Ag2Pd2SbAs (P4mm)

This crystal was derived from Rh2Pd2SbAs (P4mm) by replacing Rh by Ag.

r2SCAN: meta-GGA DFT (our DFT code), gave the structure
HSE06: hybrid DFT (our DFT code), relaxed for itself
PBEsol: plane-wave DFT (our DFT code), relaxed for itself
SevenNet-l3i5: machine-learned potential, relaxed for itself

Computing times, on virtual CPUs of a shared AMD EPYC server
Method | k-points | One run
r2SCAN (our DFT code) | 10×10×6 | 93 s on 1 CPU
r2SCAN (VASP) | 10×10×6 | not given
PBEsol (our DFT code) | 10×10×6 | 60 s on 1 CPU
r2SCAN (our DFT code, second run) | 10×10×6 | 58 s on 1 CPU
v2-sregTM (VASP) | 10×10×6 | not given
HSE06 (our DFT code) | 8×8×5 | 78 s on 6 CPUs
HISS (our DFT code) | 8×8×5 | 73 s on 6 CPUs
SevenNet-l3i5 | n/a | under 1 s on 1 CPU
One run is the wall time to compute the 6-atom cell from scratch, at fixed geometry with those k-points, plus any analysis of its bands, orbitals and charges, which differs between methods.

A machine-learned potential finds that this structure, once disturbed, distorts and gains at least 40 meV per atom. HSE06 tends to make a metal's bands too wide and its moments too large, so a GGA is often nearer to measurement. The density of states is a broadened average over interpolated bands, and can be 20% or more from the value at the Fermi level itself.

{"space_group": "P4mm (No. 99)", "abc_angstrom": [3.94, 3.94, 7.009], "angles": [90, 90, 90], "sites": [["As", "1b", 0.5, 0.5, 0.3034], ["Ag", "2c", 0, 0.5, 0.9891], ["Pd", "1a", 0, 0, 0.2865], ["Pd", "1b", 0.5, 0.5, 0.6732], ["Sb", "1a", 0, 0, 0.6623]]}

Property | r2SCAN | HSE06 | PBEsol | SevenNet-l3i5
Formation energy (eV/atom) | −0.095 | −0.178 | −0.113 | −0.152
Volume per atom (Å³) | 18.14 | 18.08 | 17.62 | 18.65
Density of states at E_F (states/eV per atom) | 0.37 | 0.33 | 0.38 | n/a

It has no band gap in r2SCAN. It has none in HSE06 or HISS either.

At 0 K, SevenNet-l3i5 finds almost no stiffness against one strain.